Relaxed structures: InGaPAs

In InGaPAs, every In atom was replaced by Sb, Tl or Bi. Each began in the structure of InGaPAs, and the atoms and the lattice relaxed within its symmetry.

InGaPAs (P3m1), relaxed in PBEsol (VASP):
{"group": "P3m1", "cell": {"a": 4.056, "c": 6.743}, "sites": [["As", "1c", "2/3", "1/3", 0.3562], ["Ga", "1c", "2/3", "1/3", 0.9929], ["In", "1a", 0, 0, 0.5105], ["P", "1a", 0, 0, 0.8883]]}

BiGaPAs (P3m1), held on the lattice of InGaPAs, relaxed in PBEsol (VASP):
{"group": "P3m1", "cell": {"a": 4.056, "c": 6.742}, "sites": [["As", "1c", "2/3", "1/3", 0.3124], ["Bi", "1a", 0, 0, 0.5318], ["Ga", "1c", "2/3", "1/3", 0.912], ["P", "1a", 0, 0, 0.9919]]}
